Sr2PtO2F2 (I4/mmm)

Sr2PtO2F2 was built from Ba2PdO2F2 (I4/mmm) by replacing Pd by Pt, then replacing Ba by Sr.

Structure relaxed by r2SCAN in the program VASP. Relaxed separately: PBEsol (Quantum ESPRESSO) and the machine-learned potential SevenNet-l3i5.

Computing times, on virtual CPUs of a shared Intel Xeon server
Method | k-points | One run
r2SCAN (VASP) | 9×9×9 | not given
PBEsol (Quantum ESPRESSO) | 9×9×9 | 2.2 min on 2 CPUs
OFR2 (VASP) | 9×9×9 | not given
SevenNet-l3i5 | n/a | under 1 s on 1 CPU
One run is the wall time to compute the 7-atom cell from scratch, at fixed geometry with those k-points, plus any analysis of its bands, orbitals and charges, which differs between methods.

A machine-learned potential finds that this structure, once disturbed, distorts and gains at least 32 meV per atom. The density of states is a broadened average over interpolated bands, and can be 20% or more from the value at the Fermi level itself.

The crystal is tetragonal (I4/mmm). Its primitive cell in fractional coordinates:
a, b, c = 4.068, 4.068, 7.024 Å; α, β, γ = 106.83°, 73.17°, 90°
O 0.5 0 0
O 0 0.5 0
F 0.75 0.75 0.5
F 0.25 0.25 0.5
Pt 0 0 0
Sr 0.3617 0.6383 0.2766
Sr 0.6383 0.3617 0.7234

At 0 K, SevenNet-l3i5 finds it unstable, with imaginary vibration at the zone centre (down to 117i cm⁻¹).

Method | Formation energy (eV/atom) | Volume per atom (Å³) | Bulk modulus (GPa) | Density of states at E_F (states/eV per atom)
r2SCAN | −2.820 | 15.15 | n/a | 0.36
PBEsol | −2.591 | 14.79 | n/a | 0.41
SevenNet-l3i5 | −2.549 | 15.67 | 94 | n/a

It has no band gap in r2SCAN, and the states at the Fermi level are mainly Pt d and O p.